Relaxed structures: VFe4Au

One point defect at a time was put into VFe4Au: Fe vacancy; V-on-Fe antisite. The perfect cell has 24 atoms. Its lattice was held, and the atoms relaxed.

A neutral Fe vacancy in VFe4Au (F-43m), 24-atom cell, spin-polarized, relaxed in PBEsol (doubtful):
{"group": "R3m", "cell": {"a": 9.367, "c": 11.472}, "sites": [["Au", "3a", 0, 0, 0.2526], ["Au", "9b", 0.0001, 0.5, 0.2495], ["Fe", "9b", 0.0815, 0.1631, 0.7839], ["Fe", "9b", 0.1664, 0.0832, 0.4668], ["Fe", "9b", 0.1667, 0.3334, 0.9575], ["Fe", "18c", 0.0838, 0.4166, 0.7909], ["V", "3a", 0, 0, 0.9995], ["V", "9b", 0.0047, 0.5024, 0.0016]]}

A neutral Fe vacancy in VFe4Au (F-43m), 24-atom cell, spin-polarized, relaxed in r2SCAN (doubtful):
{"group": "R3m", "cell": {"a": 9.631, "c": 11.795}, "sites": [["Au", "3a", 0, 0, 0.2529], ["Au", "9b", 0.1684, 0.3368, 0.5823], ["Fe", "9b", 0.0818, 0.1636, 0.7805], ["Fe", "9b", 0.1674, 0.3349, 0.9589], ["Fe", "9b", 0.1675, 0.0838, 0.4703], ["Fe", "18c", 0.0009, 0.2504, 0.1241], ["V", "3a", 0, 0, 0.9964], ["V", "9b", 0.0046, 0.5023, 0.0019]]}

A neutral V-on-Fe antisite in VFe4Au (F-43m), 24-atom cell, spin-polarized, relaxed in PBEsol (doubtful):
{"group": "R3m", "cell": {"a": 9.367, "c": 11.472}, "sites": [["Au", "3a", 0, 0, 0.2507], ["Au", "9b", 0.1677, 0.3354, 0.5826], ["Fe", "9b", 0.0003, 0.5001, 0.6245], ["Fe", "9b", 0.084, 0.1681, 0.7899], ["Fe", "9b", 0.1678, 0.0839, 0.4593], ["Fe", "18c", 0.0836, 0.4168, 0.7917], ["V", "3a", 0, 0, 0.0012], ["V", "3a", 0, 0, 0.6246], ["V", "9b", 0.007, 0.5035, 0.0015]]}

A neutral V-on-Fe antisite in VFe4Au (F-43m), 24-atom cell, spin-polarized, relaxed in r2SCAN (doubtful):
{"group": "R3m", "cell": {"a": 9.631, "c": 11.795}, "sites": [["Au", "3a", 0, 0, 0.2495], ["Au", "9b", 0.0006, 0.5003, 0.2499], ["Fe", "9b", 0.0835, 0.1671, 0.7917], ["Fe", "9b", 0.167, 0.3339, 0.9587], ["Fe", "9b", 0.1683, 0.0841, 0.458], ["Fe", "18c", 0.0007, 0.2504, 0.1246], ["V", "3a", 0, 0, 0.0001], ["V", "3a", 0, 0, 0.6253], ["V", "9b", 0.0066, 0.5033, 0.0009]]}
